SrC4O4 (I41/amd)

This crystal was derived from CaC4O4 (I41/amd) by replacing Ca by Sr.

Method
VASP relaxed the cell in HSE06, with PBE PAW potentials (C, O, Sr_sv), a 520 eV cutoff, Gaussian smearing of 0.02 eV, 25% exact exchange screened at 0.2 1/Å, and energies, forces and stresses corrected to twice the k-points along each axis by r2SCAN's change. A copy was also relaxed with r2SCAN (VASP) and the machine-learned potential MACE-MPA-0.

Computing times, on virtual CPUs of a shared Intel Xeon server
Method | k-points | One run
HSE06 (VASP) | 3×3×3 | 7.1 min on 16 CPUs
r2SCAN (VASP) | 5×5×5 | 5.5 min on 2 CPUs
MS0 (VASP) | 5×5×5 | 23 min on 1 CPU
HSE06+BSE (VASP) | 4×4×4 | 24 min on 16 CPUs
MACE-MPA-0 | n/a | 1 s on 1 CPU
One run is the wall time to compute the 18-atom cell from scratch, at fixed geometry with those k-points, plus any analysis of its bands, orbitals and charges, which differs between methods. Semilocal runs correct the energies, forces and stresses of HSE06 (VASP) for a coarse k-mesh, and a single run's time leaves them out. The time of a method with +BSE in its name includes its semilocal bands and screening, but not the run whose gap it borrows.

The formation energy's elemental references include diamond-cubic C. The HSE06 k-mesh is coarse, which can put its gap about 0.05 eV off.

Structure
{"space_group": "I41/amd (No. 141, origin choice 1)", "abc_angstrom": [7.278, 7.278, 10.354], "angles": [90, 90, 90], "sites": [["C", "8e", 0, 0, 0.198], ["C", "8e", 0, 0, 0.0582], ["O", "16h", 0.1521, 0, 0.2552], ["Sr", "4b", 0, 0, 0.5]]}

Stability
At 0 K, MACE-MPA-0 finds no imaginary vibration at the zone centre.

Properties
Property | HSE06 | r2SCAN | MACE-MPA-0
Band gap (eV) | 5.62 | 4.31 | n/a
Formation energy (eV/atom) | −1.225 | −1.297 | −1.335
Volume per atom (Å³) | 15.23 | 15.12 | 15.71
Bulk modulus (GPa) | n/a | n/a | 48

In HSE06 the gap is nearly direct. Excitons were added by the Bethe-Salpeter equation (HSE06+BSE, in VASP), on PBEsol bands moved rigidly to the gap of HSE06. In tests, such excitons' binding energies lay up to 35% above those of published calculations. The ions are held still. In a polar crystal their screening weakens the real binding, at times severalfold if it is well under 1 eV. The equation's k-mesh and limited bands can put its refractive index 5% off, or 10% near the absorption edge. HSE06's gap is often 1 to 3 eV too narrow in a wide-gap crystal, and about 1 eV in a thin film, which puts the excitons too low by as much, and an index up to 15% too high. In HSE06+BSE, the lowest direct exciton's binding energy is 2.88 eV, the lowest bright exciton's energy is 4.37 eV and the mean refractive index at 589 nm is 1.75. The binding energy counts from the smallest direct gap, and that exciton is dark or weak.

Experiment
The measured lattice constant a is 7.21 Å at 300 K (quoted by Gramm et al., 2019), while HSE06 gives 7.278 Å. The measured lattice constant c is 10.338 Å at 300 K (quoted by Gramm et al., 2019), while HSE06 gives 10.354 Å. The measured volume per atom is 14.93 Å³ at 300 K (quoted by Gramm et al., 2019), while HSE06 gives 15.23 Å³.